Relaxed structures from a DFT study of Na on In's site in InP (F-43m)

They can include metastable forms and reference structures, such as a clean host or a free molecule. Learned potentials proposed many of the starting structures, and made any amorphous part.

A periodic cell (In26NaP27, charge -2), relaxed in r2SCAN+rVV10:
54
Lattice="-8.8286 0 8.8286 0 8.8286 8.8286 -8.8286 8.8286 0" pbc="T T T"
P -4.413 4.421 4.414
P -7.358 7.36 4.397
P -10.306 10.307 4.404
In -5.891 5.909 5.886
In -8.831 8.835 5.869
In -11.765 11.78 5.891
P -7.348 4.41 7.349
P -13.252 10.307 7.35
P -10.302 7.351 7.354
P -4.401 7.356 7.359
P -7.352 10.302 7.355
P -10.301 13.26 7.357
In -8.829 5.871 8.828
In -11.787 8.835 8.824
In -5.87 8.834 8.832
In -8.829 11.792 8.827
Na -8.819 17.596 8.841
In -14.741 11.755 8.869
In -11.762 14.732 8.879
P -10.309 4.41 10.31
P -13.257 7.36 10.299
P -7.354 7.351 10.303
P -16.186 10.322 10.301
P -10.302 10.302 10.303
P -4.404 10.307 10.309
P -13.25 13.231 10.289
P -7.355 13.261 10.299
P -10.347 16.156 10.342
In -14.742 8.893 11.741
In -17.614 11.758 11.747
In -11.769 5.911 11.768
In -8.826 8.834 11.787
In -11.785 11.784 11.785
In -5.894 11.781 11.764
In -14.707 14.701 11.78
In -8.879 14.735 11.756
In -11.763 17.62 11.763
P -13.238 10.282 13.246
P -16.196 13.234 13.241
P -10.285 13.23 13.25
P -13.242 16.185 13.244
P -10.299 7.359 13.26
P -7.35 10.306 13.253
In -11.741 8.89 14.749
In -14.699 11.784 14.701
In -8.874 11.751 14.743
In -17.608 14.736 14.728
In -11.778 14.7 14.704
In -14.723 17.621 14.72
P -16.142 16.161 16.142
P -10.29 10.308 16.197
P -13.232 13.231 16.199
In -11.743 11.751 17.614
In -14.724 14.736 17.603

A periodic cell (In26NaP27), relaxed in r2SCAN+rVV10:
54
Lattice="-8.8286 0 8.8286 0 8.8286 8.8286 -8.8286 8.8286 0" pbc="T T T"
In -5.9 3.018 2.929
In -2.972 0.109 2.966
In -8.859 5.883 3.026
P -4.417 4.457 4.411
P -7.361 7.387 4.418
P -10.296 10.354 4.426
In -5.86 0.109 5.86
In -2.935 3.02 5.893
In -11.761 5.912 5.898
In -5.898 5.927 5.889
In -8.833 8.868 5.883
P -7.356 4.422 7.356
P -10.293 7.386 7.364
P -4.424 7.382 7.359
P -7.362 10.341 7.358
P -13.229 10.354 7.363
P -10.292 13.313 7.364
In -11.676 2.892 8.783
In -14.633 5.883 8.803
In -8.829 5.896 8.828
In -11.772 8.868 8.828
In -5.889 8.865 8.826
In -8.832 11.829 8.827
Na -8.813 17.129 8.844
In -5.975 2.902 8.873
In -3.027 5.883 8.852
P -16.291 10.179 10.191
P -10.3 4.421 10.3
P -13.237 7.386 10.298
P -7.361 7.382 10.294
P -10.296 10.339 10.3
P -4.432 10.352 10.292
P -13.305 13.193 10.309
P -7.368 13.315 10.29
P -10.531 16.026 10.527
In -8.781 2.899 11.679
In -14.758 8.918 11.727
In -11.764 5.927 11.761
In -5.895 5.912 11.761
In -8.826 8.863 11.771
In -11.788 11.795 11.795
P -10.297 7.381 13.236
P -13.236 10.277 13.249
P -7.362 10.351 13.228
P -16.176 13.192 13.179
P -13.242 16.19 13.244
P -10.302 13.192 13.315
In -8.8 5.882 14.63
In -14.691 11.794 14.697
In -11.719 8.909 14.768
In -8.875 11.718 14.811
P -15.957 16.025 15.956
P -13.174 13.193 16.184
P -10.18 10.163 16.308

A periodic cell (In26NaP27, atomic moments summing to 1 μB), relaxed in r2SCAN+rVV10:
54
Lattice="-8.8286 0 8.8286 0 8.8286 8.8286 -8.8286 8.8286 0" pbc="T T T"
In -5.885 2.98 2.946
In -2.982 0.058 2.973
In -8.812 5.864 3.014
P -4.416 4.453 4.411
P -7.353 7.396 4.413
P -10.304 10.33 4.417
In -5.857 0.058 5.848
In -2.95 2.985 5.877
In -11.761 5.889 5.897
In -5.888 5.93 5.88
In -8.836 8.857 5.883
In -8.851 2.909 5.955
P -7.359 4.445 7.344
P -4.42 7.396 7.346
P -10.302 7.378 7.355
P -13.239 10.331 7.352
P -7.36 10.324 7.357
P -10.301 13.268 7.353
In -11.703 2.908 8.81
In -5.942 2.936 8.82
In -14.644 5.866 8.849
In -8.833 5.903 8.824
In -3.01 5.877 8.798
In -11.773 8.858 8.821
In -5.888 8.855 8.832
In -8.831 11.801 8.827
Na -8.79 17.26 8.868
P -10.311 4.444 10.3
P -13.241 7.396 10.305
P -7.362 7.374 10.295
P -16.226 10.293 10.257
P -10.299 10.323 10.298
P -4.421 10.331 10.297
P -13.277 13.217 10.299
P -7.356 13.267 10.301
P -10.497 16.003 10.498
In -8.832 2.934 11.714
In -14.74 8.915 11.745
In -11.774 5.93 11.769
In -5.901 5.895 11.755
In -8.825 8.853 11.77
In -11.777 11.789 11.778
P -10.31 7.396 13.24
P -7.361 10.331 13.238
P -16.185 13.216 13.209
P -13.244 16.166 13.243
P -13.233 10.306 13.252
P -10.297 13.207 13.285
In -8.854 5.876 14.646
In -14.707 11.788 14.709
In -11.721 8.919 14.765
P -15.987 16.005 15.99
P -13.201 13.207 16.19
P -10.207 10.238 16.28

A periodic cell (In26NaP27, charge -1, atomic moments summing to 0.5 μB), relaxed in r2SCAN+rVV10:
54
Lattice="-8.8286 0 8.8286 0 8.8286 8.8286 -8.8286 8.8286 0" pbc="T T T"
In -5.895 2.995 2.933
In -2.963 0.072 2.952
In -8.854 5.881 2.997
P -4.417 4.453 4.41
P -7.359 7.387 4.405
P -10.298 10.345 4.413
In -5.877 0.065 5.872
In -2.941 2.995 5.886
In -11.773 5.903 5.883
In -5.896 5.929 5.885
In -8.837 8.857 5.874
P -7.353 4.43 7.351
P -10.301 7.378 7.356
P -4.415 7.388 7.35
P -13.24 10.343 7.358
P -7.361 10.33 7.351
P -10.298 13.291 7.355
In -14.663 5.884 8.804
In -8.831 5.894 8.824
In -3.004 5.884 8.84
In -11.781 8.856 8.822
In -5.885 8.857 8.825
In -8.833 11.811 8.823
Na -8.834 17.282 8.847
In -5.957 2.914 8.868
P -16.268 10.239 10.217
P -10.306 4.43 10.301
P -13.25 7.386 10.299
P -7.36 7.378 10.295
P -10.302 10.329 10.297
P -4.424 10.345 10.29
P -13.288 13.214 10.297
P -7.365 13.29 10.293
P -10.481 16.049 10.471
In -8.785 2.918 11.697
In -14.759 8.922 11.726
In -11.768 5.929 11.762
In -5.888 5.904 11.766
In -8.827 8.856 11.773
In -11.787 11.795 11.783
P -10.302 7.387 13.244
P -13.242 10.293 13.242
P -7.36 10.341 13.235
P -16.187 13.217 13.197
P -13.245 16.205 13.24
P -10.299 13.211 13.289
In -8.807 5.889 14.656
In -14.701 11.796 14.695
In -11.726 8.925 14.757
In -8.872 11.738 14.784
P -16.027 16.063 16.024
P -13.199 13.215 16.184
P -10.213 10.229 16.273
In -11.702 11.742 17.608

A periodic cell (In26NaP27, charge -2), relaxed in r2SCAN+rVV10:
54
Lattice="-8.8286 0 8.8286 0 8.8286 8.8286 -8.8286 8.8286 0" pbc="T T T"
P -4.448 4.449 4.421
P -7.388 7.381 4.399
P -10.335 10.33 4.399
In -2.965 2.976 5.887
In -5.926 5.934 5.895
In -8.863 8.857 5.866
P -13.276 10.329 7.347
P -7.372 4.433 7.368
P -10.328 7.372 7.357
P -4.431 7.37 7.372
P -7.383 10.316 7.356
P -10.321 13.279 7.352
In -8.859 5.897 8.839
In -11.812 8.859 8.825
In -5.902 8.852 8.839
In -8.855 11.81 8.826
In -5.923 2.955 8.877
In -11.778 14.751 8.881
Na -8.712 17.516 8.85
P -10.341 4.437 10.317
P -13.287 7.384 10.295
P -7.379 7.37 10.316
P -16.201 10.348 10.303
P -10.322 10.317 10.305
P -4.443 10.325 10.323
P -13.254 13.246 10.302
P -7.385 13.282 10.297
P -10.35 16.172 10.336
In -8.817 2.946 11.738
In -2.945 8.811 11.744
In -11.805 5.94 11.775
In -5.896 5.887 11.78
In -14.763 8.918 11.754
In -8.85 8.854 11.798
In -11.8 11.79 11.8
In -5.932 11.808 11.775
In -8.913 14.736 11.776
P -16.21 13.232 13.227
P -13.238 16.195 13.227
P -10.325 7.378 13.268
P -13.245 10.288 13.269
P -7.372 10.321 13.266
P -10.3 13.223 13.281
In -8.803 5.903 14.702
In -14.721 11.793 14.705
In -11.798 14.711 14.712
In -14.716 17.634 14.698
In -11.745 8.908 14.789
In -8.893 11.742 14.79
P -16.115 16.125 16.083
P -13.235 13.221 16.204
P -10.266 10.275 16.273
In -11.757 11.747 17.634
In -14.729 14.732 17.602

A periodic cell (In63NaP64, charge -1, atomic moments summing to 0.5 μB), relaxed in r2SCAN+rVV10:
128
Lattice="-11.7714 0 11.7714 0 11.7714 11.7714 -11.7714 11.7714 0" pbc="T T T"
In -5.868 5.868 -0.002
In -2.948 0.019 2.948
In -5.881 2.944 2.939
In -8.829 5.893 2.942
In -11.781 8.805 2.977
P -4.414 4.419 4.413
P -7.357 7.363 4.414
P -10.292 10.305 4.407
P -13.236 13.256 4.409
In -5.887 0.001 5.887
In -8.832 2.943 5.892
In -2.94 2.944 5.879
In -5.886 5.894 5.885
In -14.715 8.826 5.888
In -8.838 8.836 5.883
In -11.776 11.769 5.871
In -5.883 11.765 5.887
P -7.358 4.42 7.357
P -10.302 7.354 7.359
P -4.415 7.363 7.356
P -13.245 10.301 7.357
P -7.362 10.296 7.36
P -16.189 13.244 7.354
P -10.304 13.243 7.352
P -13.247 16.186 7.355
In -8.828 0.01 8.828
In -5.894 2.943 8.832
In -8.841 5.88 8.839
In -2.944 5.892 8.827
In -17.655 8.826 8.828
In -11.775 8.827 8.829
In -5.885 8.835 8.835
In -14.717 11.776 8.826
In -8.828 11.78 8.826
In -11.769 14.719 8.824
P -10.298 4.397 10.299
P -13.24 7.352 10.302
P -7.36 7.354 10.301
P -16.185 10.301 10.298
P -10.301 10.303 10.3
P -4.409 10.304 10.291
P -13.244 13.248 10.298
P -7.353 13.243 10.303
P -19.135 13.253 10.305
P -16.187 16.186 10.295
P -10.3 16.19 10.299
P -13.245 19.132 10.294
In -11.771 5.863 11.771
In -5.903 5.868 11.772
In -14.713 8.827 11.768
In -8.83 8.827 11.773
In -2.976 8.806 11.777
In -17.672 11.769 11.767
In -11.772 11.777 11.771
In -5.873 11.769 11.774
In -20.636 14.688 11.823
In -14.719 14.719 11.773
In -8.825 14.72 11.768
In -11.772 17.671 11.771
Na -11.778 23.325 11.792
P -13.243 4.397 13.245
P -16.183 7.355 13.241
P -10.301 7.352 13.24
P -19.136 10.304 13.249
P -13.242 10.302 13.242
P -7.359 10.302 13.244
P -22.084 13.223 13.231
P -16.189 13.242 13.239
P -10.299 13.248 13.243
P -4.41 13.255 13.236
P -19.13 16.18 13.242
P -13.243 16.19 13.243
P -7.356 16.187 13.246
P -16.217 19.097 13.248
P -10.296 19.133 13.245
P -13.381 21.923 13.38
In -14.703 5.881 14.702
In -17.66 8.837 14.704
In -11.768 8.827 14.712
In -5.888 8.828 14.713
In -20.62 11.833 14.692
In -14.715 11.78 14.715
In -8.826 11.777 14.716
In -23.488 14.691 14.679
In -17.666 14.711 14.718
In -11.774 14.719 14.718
In -20.6 17.65 14.713
In -14.72 17.657 14.72
P -13.24 7.354 16.183
P -16.181 10.295 16.181
P -10.297 10.301 16.184
P -19.114 13.233 16.2
P -13.238 13.242 16.19
P -7.354 13.244 16.189
P -22.071 16.183 16.185
P -16.186 16.177 16.188
P -10.295 16.186 16.187
P -19.128 19.122 16.184
P -13.249 19.094 16.219
P -16.195 22.067 16.195
In -11.769 5.87 17.641
In -20.595 14.712 17.647
In -14.705 8.836 17.658
In -8.828 8.827 17.655
In -11.767 11.768 17.671
In -14.717 14.71 17.668
In -11.773 17.637 17.676
In -17.656 17.652 17.657
P -13.249 10.302 19.135
P -16.195 13.232 19.119
P -10.305 13.253 19.134
P -19.126 16.177 19.128
P -13.241 16.177 19.134
P -22.065 19.098 19.098
P -16.183 19.121 19.131
P -19.12 22.066 19.12
In -14.689 11.83 20.624
In -17.646 14.711 20.597
In -11.823 14.683 20.639
In -14.712 17.648 20.602
In -20.594 17.658 20.594
In -23.526 20.583 20.57
P -21.956 21.944 21.954
P -13.226 13.216 22.09
P -16.182 16.179 22.074
P -19.097 19.097 22.066
In -14.675 14.686 23.49
In -20.572 20.583 23.526

A periodic cell (In63NaP64, charge -2), relaxed in r2SCAN+rVV10:
128
Lattice="-11.7714 0 11.7714 0 11.7714 11.7714 -11.7714 11.7714 0" pbc="T T T"
P -4.416 4.418 4.415
P -7.359 7.362 4.412
P -10.301 10.299 4.394
P -13.25 13.247 4.399
In -5.887 5.894 5.885
In -8.841 8.845 5.872
In -11.775 11.773 5.857
In -14.706 14.709 5.876
P -7.356 4.418 7.356
P -10.296 7.357 7.352
P -4.414 7.361 7.358
P -13.242 10.301 7.351
P -7.356 10.296 7.354
P -16.188 13.247 7.354
P -10.304 13.239 7.352
P -13.248 16.189 7.356
In -8.838 5.881 8.836
In -11.775 8.825 8.823
In -5.875 8.844 8.839
In -14.72 11.77 8.822
In -8.825 11.776 8.824
In -17.667 14.709 8.836
In -11.769 14.72 8.823
In -14.704 17.672 8.838
P -10.295 4.401 10.295
P -13.24 7.351 10.303
P -7.354 7.356 10.296
P -16.19 10.301 10.3
P -10.299 10.297 10.299
P -4.397 10.297 10.302
P -19.143 13.247 10.293
P -13.244 13.243 10.298
P -7.352 13.238 10.305
P -16.187 16.189 10.295
P -10.302 16.189 10.302
P -13.245 19.147 10.298
In -11.772 5.859 11.772
In -14.719 8.825 11.767
In -8.824 8.824 11.775
In -17.684 11.773 11.767
In -11.772 11.772 11.771
In -5.859 11.772 11.775
In -20.618 14.699 11.816
In -14.719 14.72 11.773
In -8.824 14.72 11.769
In -17.662 17.653 11.775
In -11.772 17.684 11.771
In -14.708 20.608 11.824
Na -11.766 23.495 11.778
P -13.248 4.402 13.249
P -16.19 7.357 13.247
P -10.303 7.351 13.241
P -19.147 10.3 13.241
P -13.244 10.297 13.244
P -7.352 10.3 13.244
P -16.19 13.239 13.238
P -10.298 13.243 13.245
P -19.119 16.193 13.238
P -13.24 16.189 13.24
P -7.356 16.189 13.248
P -16.205 19.106 13.243
P -10.299 19.148 13.243
P -4.4 13.246 13.251
P -22.051 13.275 13.263
P -13.294 22.029 13.29
In -14.706 5.882 14.706
In -17.669 8.845 14.702
In -11.768 8.824 14.719
In -20.621 11.826 14.692
In -14.719 11.776 14.719
In -8.824 11.769 14.72
In -23.497 14.7 14.697
In -17.667 14.714 14.716
In -11.774 14.72 14.719
In -5.877 14.709 14.706
In -20.599 17.645 14.715
In -14.719 17.662 14.719
In -8.84 17.673 14.703
In -17.652 20.593 14.719
In -11.825 20.61 14.704
In -14.709 23.496 14.708
P -13.247 7.356 16.191
P -16.188 10.297 16.188
P -10.3 10.3 16.191
P -19.117 13.235 16.197
P -13.238 13.238 16.191
P -7.354 13.247 16.189
P -22.076 16.193 16.197
P -16.183 16.175 16.186
P -10.295 16.189 16.187
P -19.131 19.121 16.184
P -13.242 19.107 16.204
P -16.203 22.069 16.204
In -20.598 14.714 17.647
In -14.703 8.844 17.669
In -17.656 11.779 17.659
In -11.769 11.771 17.685
In -14.715 14.713 17.669
In -8.838 14.709 17.666
In -23.538 17.654 17.654
In -17.657 17.651 17.658
In -11.777 17.653 17.662
In -20.596 20.594 17.663
In -14.718 20.593 17.651
In -17.657 23.539 17.657
P -13.242 10.298 19.148
P -16.193 13.234 19.122
P -10.293 13.246 19.143
P -19.128 16.176 19.131
P -13.236 16.191 19.121
P -22.072 19.107 19.111
P -16.182 19.121 19.132
P -19.11 22.069 19.111
In -14.691 11.824 20.626
In -17.645 14.713 20.6
In -11.817 14.695 20.621
In -14.714 17.644 20.6
In -20.595 17.662 20.595
In -23.491 20.61 20.609
In -17.662 20.593 20.595
In -20.606 23.496 20.605
P -22.022 22.03 22.022
P -13.258 13.268 22.058
P -16.193 16.191 22.078
P -19.108 19.107 22.073
In -14.694 14.696 23.498
In -17.652 17.653 23.538
In -20.608 20.61 23.488

A periodic cell (In26NaP27, charge -1, net moment 1 μB), relaxed in HSE06:
54
Lattice="-8.8286 0 8.8286 0 8.8286 8.8286 -8.8286 8.8286 0" pbc="T T T"
In -5.892 2.987 2.937
In -2.965 0.073 2.954
In -8.845 5.879 2.997
P -4.417 4.455 4.41
P -7.353 7.389 4.404
P -10.295 10.346 4.41
In -5.875 0.063 5.868
In -2.944 2.988 5.884
In -11.768 5.895 5.889
In -5.9 5.923 5.89
In -8.836 8.856 5.873
P -4.412 7.39 7.344
P -7.356 4.42 7.351
P -10.299 7.379 7.357
P -13.245 10.343 7.36
P -7.359 10.327 7.352
P -10.3 13.287 7.353
In -14.664 5.885 8.808
In -8.832 5.888 8.824
In -3.005 5.882 8.833
In -11.783 8.855 8.822
In -5.882 8.855 8.826
In -8.833 11.808 8.823
Na -8.833 17.318 8.847
In -14.781 11.747 8.874
P -16.252 10.254 10.232
P -10.304 4.421 10.3
P -13.251 7.388 10.304
P -7.363 7.378 10.293
P -10.302 10.325 10.298
P -4.418 10.347 10.286
P -13.278 13.22 10.298
P -7.361 13.285 10.294
P -10.48 16.044 10.471
In -8.779 2.922 11.702
In -14.756 8.925 11.727
In -11.764 5.925 11.758
In -5.894 5.898 11.761
In -8.828 8.855 11.777
In -11.789 11.79 11.785
P -10.308 7.388 13.246
P -13.243 10.291 13.242
P -7.366 10.343 13.241
P -16.187 13.223 13.206
P -13.242 16.19 13.24
P -10.3 13.218 13.278
In -8.812 5.888 14.656
In -14.7 11.792 14.694
In -11.729 8.925 14.753
In -8.882 11.742 14.781
P -16.029 16.061 16.025
P -13.21 13.22 16.185
P -10.229 10.242 16.257
In -11.704 11.746 17.6

A periodic cell (In26NaP27, charge -2), relaxed in HSE06:
54
Lattice="-8.8286 0 8.8286 0 8.8286 8.8286 -8.8286 8.8286 0" pbc="T T T"
P -4.413 4.421 4.414
P -7.358 7.36 4.397
P -10.306 10.307 4.404
In -5.891 5.909 5.886
In -8.831 8.835 5.869
In -11.765 11.78 5.891
P -7.348 4.41 7.349
P -13.252 10.307 7.35
P -10.302 7.351 7.354
P -4.401 7.356 7.359
P -7.352 10.302 7.355
P -10.301 13.26 7.357
In -8.829 5.871 8.828
In -11.787 8.835 8.824
In -5.87 8.834 8.832
In -8.829 11.792 8.827
Na -8.819 17.596 8.841
In -14.741 11.755 8.869
In -11.762 14.732 8.879
P -10.309 4.41 10.31
P -13.257 7.36 10.299
P -7.354 7.351 10.303
P -16.186 10.322 10.301
P -10.302 10.302 10.303
P -4.404 10.307 10.309
P -13.25 13.231 10.289
P -7.355 13.261 10.299
P -10.347 16.156 10.342
In -14.742 8.893 11.741
In -17.614 11.758 11.747
In -11.769 5.911 11.768
In -8.826 8.834 11.787
In -11.785 11.784 11.785
In -5.894 11.781 11.764
In -14.707 14.701 11.78
In -8.879 14.735 11.756
In -11.763 17.62 11.763
P -13.238 10.282 13.246
P -16.196 13.234 13.241
P -10.285 13.23 13.25
P -13.242 16.185 13.244
P -10.299 7.359 13.26
P -7.35 10.306 13.253
In -11.741 8.89 14.749
In -14.699 11.784 14.701
In -8.874 11.751 14.743
In -17.608 14.736 14.728
In -11.778 14.7 14.704
In -14.723 17.621 14.72
P -16.142 16.161 16.142
P -10.29 10.308 16.197
P -13.232 13.231 16.199
In -11.743 11.751 17.614
In -14.724 14.736 17.603

A periodic cell (In26NaP27, charge -1, net moment 1 μB), relaxed in HSE06:
54
Lattice="-8.8286 0 8.8286 0 8.8286 8.8286 -8.8286 8.8286 0" pbc="T T T"
In -5.817 5.838 0.047
In -5.893 2.969 2.946
P -4.425 4.439 4.425
P -7.364 7.378 4.408
P -10.315 10.316 4.41
In -0.045 5.843 5.819
In -5.859 0.098 5.859
In -2.946 2.97 5.89
In -11.783 5.893 5.903
In -5.904 5.926 5.897
In -8.841 8.847 5.876
P -7.359 4.427 7.36
P -10.306 7.372 7.371
P -4.412 7.375 7.362
P -7.367 10.309 7.366
P -13.25 10.351 7.388
P -10.323 13.271 7.378
In -8.839 5.883 8.836
In -5.88 8.846 8.837
In -11.782 8.852 8.834
In -8.834 11.796 8.831
In -2.964 5.926 8.888
In -14.772 11.783 8.902
P -16.232 10.267 10.243
P -10.312 4.411 10.313
P -13.251 7.387 10.323
P -7.37 7.371 10.305
P -10.315 10.33 10.316
P -4.413 10.315 10.315
P -13.265 13.252 10.311
P -7.379 13.268 10.322
P -10.339 16.175 10.334
In -17.631 11.723 11.713
In -11.774 5.908 11.774
In -5.904 5.897 11.784
In -14.765 8.92 11.751
In -8.836 8.851 11.78
In -11.798 11.802 11.801
In -8.893 14.754 11.789
In -11.763 17.648 11.76
P -16.202 13.205 13.213
P -10.321 7.388 13.253
P -13.248 10.292 13.255
P -7.387 10.348 13.252
P -10.305 13.248 13.271
P -13.252 16.195 13.255
In -14.712 11.783 14.715
In -11.748 8.917 14.772
In -8.902 11.774 14.779
P -15.925 15.933 15.93
P -10.232 10.25 16.246
P -13.206 13.2 16.207
Na -17.495 17.376 17.523
In -11.708 11.714 17.631

A periodic cell (In26NaP27, net moment 2 μB), relaxed in HSE06:
54
Lattice="-8.8286 0 8.8286 0 8.8286 8.8286 -8.8286 8.8286 0" pbc="T T T"
In -5.883 2.975 2.945
In -2.985 0.066 2.976
In -8.802 5.859 3.02
P -4.417 4.449 4.412
P -7.348 7.396 4.413
P -10.298 10.333 4.413
In -5.853 0.067 5.844
In -2.951 2.978 5.876
In -11.761 5.891 5.897
In -5.892 5.921 5.884
In -8.837 8.854 5.882
In -8.861 2.911 5.95
P -7.36 4.434 7.345
P -4.419 7.399 7.338
P -10.299 7.375 7.358
P -13.242 10.334 7.359
P -7.36 10.319 7.357
P -10.303 13.264 7.354
In -11.708 2.912 8.8
In -5.937 2.939 8.831
In -8.831 5.896 8.825
In -3.014 5.874 8.786
In -11.774 8.854 8.821
In -5.887 8.852 8.831
In -8.83 11.796 8.827
In -14.639 5.86 8.859
Na -8.792 17.293 8.865
P -10.31 4.434 10.298
P -13.242 7.396 10.311
P -7.363 7.375 10.295
P -16.209 10.299 10.276
P -10.3 10.32 10.297
P -4.419 10.333 10.292
P -13.267 13.225 10.303
P -7.358 13.266 10.301
P -10.504 15.993 10.505
In -8.822 2.938 11.719
In -11.771 5.921 11.766
In -5.902 5.896 11.755
In -14.732 8.912 11.753
In -8.826 8.853 11.771
In -11.776 11.784 11.779
P -10.317 7.398 13.239
P -7.365 10.334 13.239
P -16.182 13.225 13.217
P -13.245 16.17 13.242
P -13.234 10.31 13.252
P -10.301 13.215 13.279
In -8.867 5.871 14.642
In -14.708 11.785 14.709
In -11.728 8.922 14.757
P -15.98 15.993 15.982
P -13.208 13.216 16.185
P -10.225 10.246 16.262

A periodic cell (In26NaP27, charge -1, net moment 1 μB), relaxed in DD-RSH-CAM:
54
Lattice="-8.8286 0 8.8286 0 8.8286 8.8286 -8.8286 8.8286 0" pbc="T T T"
In -5.893 2.988 2.936
In -2.964 0.076 2.953
In -8.844 5.881 2.997
P -4.417 4.455 4.41
P -7.351 7.392 4.402
P -10.293 10.349 4.41
In -5.876 0.067 5.869
In -2.944 2.989 5.884
In -11.769 5.895 5.888
In -5.9 5.924 5.889
In -8.835 8.856 5.872
P -4.411 7.392 7.341
P -7.355 4.42 7.35
P -10.299 7.378 7.357
P -13.245 10.346 7.362
P -7.358 10.328 7.351
P -10.3 13.289 7.354
In -14.663 5.886 8.81
In -8.832 5.886 8.824
In -3.005 5.884 8.832
In -11.783 8.855 8.823
In -5.882 8.855 8.825
In -8.833 11.807 8.823
Na -8.833 17.304 8.847
In -14.786 11.744 8.876
P -16.266 10.242 10.219
P -10.305 4.42 10.3
P -13.253 7.39 10.306
P -7.363 7.378 10.293
P -10.303 10.326 10.299
P -4.419 10.35 10.284
P -13.28 13.219 10.296
P -7.362 13.287 10.293
P -10.478 16.047 10.469
In -8.778 2.919 11.698
In -14.76 8.929 11.723
In -11.764 5.925 11.758
In -5.892 5.899 11.762
In -8.829 8.854 11.777
In -11.789 11.79 11.786
P -10.311 7.391 13.248
P -13.242 10.288 13.242
P -7.368 10.346 13.241
P -16.188 13.222 13.204
P -13.243 16.195 13.24
P -10.298 13.217 13.28
In -8.814 5.889 14.656
In -14.699 11.792 14.693
In -11.724 8.93 14.758
In -8.883 11.738 14.786
P -16.031 16.064 16.026
P -13.208 13.219 16.187
P -10.215 10.23 16.271
In -11.7 11.742 17.598

A periodic cell (In26NaP27, charge -2), relaxed in DD-RSH-CAM:
54
Lattice="-8.8286 0 8.8286 0 8.8286 8.8286 -8.8286 8.8286 0" pbc="T T T"
P -4.413 4.421 4.414
P -7.358 7.36 4.397
P -10.306 10.307 4.404
In -5.891 5.909 5.886
In -8.831 8.835 5.869
In -11.765 11.78 5.891
P -7.348 4.41 7.349
P -13.252 10.307 7.35
P -10.302 7.351 7.354
P -4.401 7.356 7.359
P -7.352 10.302 7.355
P -10.301 13.26 7.357
In -8.829 5.871 8.828
In -11.787 8.835 8.824
In -5.87 8.834 8.832
In -8.829 11.792 8.827
Na -8.819 17.596 8.841
In -14.741 11.755 8.869
In -11.762 14.732 8.879
P -10.309 4.41 10.31
P -13.257 7.36 10.299
P -7.354 7.351 10.303
P -16.186 10.322 10.301
P -10.302 10.302 10.303
P -4.404 10.307 10.309
P -13.25 13.231 10.289
P -7.355 13.261 10.299
P -10.347 16.156 10.342
In -14.742 8.893 11.741
In -17.614 11.758 11.747
In -11.769 5.911 11.768
In -8.826 8.834 11.787
In -11.785 11.784 11.785
In -5.894 11.781 11.764
In -14.707 14.701 11.78
In -8.879 14.735 11.756
In -11.763 17.62 11.763
P -13.238 10.282 13.246
P -16.196 13.234 13.241
P -10.285 13.23 13.25
P -13.242 16.185 13.244
P -10.299 7.359 13.26
P -7.35 10.306 13.253
In -11.741 8.89 14.749
In -14.699 11.784 14.701
In -8.874 11.751 14.743
In -17.608 14.736 14.728
In -11.778 14.7 14.704
In -14.723 17.621 14.72
P -16.142 16.161 16.142
P -10.29 10.308 16.197
P -13.232 13.231 16.199
In -11.743 11.751 17.614
In -14.724 14.736 17.603

A periodic cell (In26NaP27, charge -1, net moment 1 μB), relaxed in DD-RSH-CAM:
54
Lattice="-8.8286 0 8.8286 0 8.8286 8.8286 -8.8286 8.8286 0" pbc="T T T"
In -5.817 5.838 0.047
In -5.893 2.969 2.946
P -4.425 4.439 4.425
P -7.364 7.378 4.408
P -10.315 10.316 4.41
In -0.045 5.843 5.819
In -5.859 0.098 5.859
In -2.946 2.97 5.89
In -11.783 5.893 5.903
In -5.904 5.926 5.897
In -8.841 8.847 5.876
P -7.359 4.427 7.36
P -10.306 7.372 7.371
P -4.412 7.375 7.362
P -7.367 10.309 7.366
P -13.25 10.351 7.388
P -10.323 13.271 7.378
In -8.839 5.883 8.836
In -5.88 8.846 8.837
In -11.782 8.852 8.834
In -8.834 11.796 8.831
In -2.964 5.926 8.888
In -14.772 11.783 8.902
P -16.232 10.267 10.243
P -10.312 4.411 10.313
P -13.251 7.387 10.323
P -7.37 7.371 10.305
P -10.315 10.33 10.316
P -4.413 10.315 10.315
P -13.265 13.252 10.311
P -7.379 13.268 10.322
P -10.339 16.175 10.334
In -17.631 11.723 11.713
In -11.774 5.908 11.774
In -5.904 5.897 11.784
In -14.765 8.92 11.751
In -8.836 8.851 11.78
In -11.798 11.802 11.801
In -8.893 14.754 11.789
In -11.763 17.648 11.76
P -16.202 13.205 13.213
P -10.321 7.388 13.253
P -13.248 10.292 13.255
P -7.387 10.348 13.252
P -10.305 13.248 13.271
P -13.252 16.195 13.255
In -14.712 11.783 14.715
In -11.748 8.917 14.772
In -8.902 11.774 14.779
P -15.925 15.933 15.93
P -10.232 10.25 16.246
P -13.206 13.2 16.207
Na -17.495 17.376 17.523
In -11.708 11.714 17.631
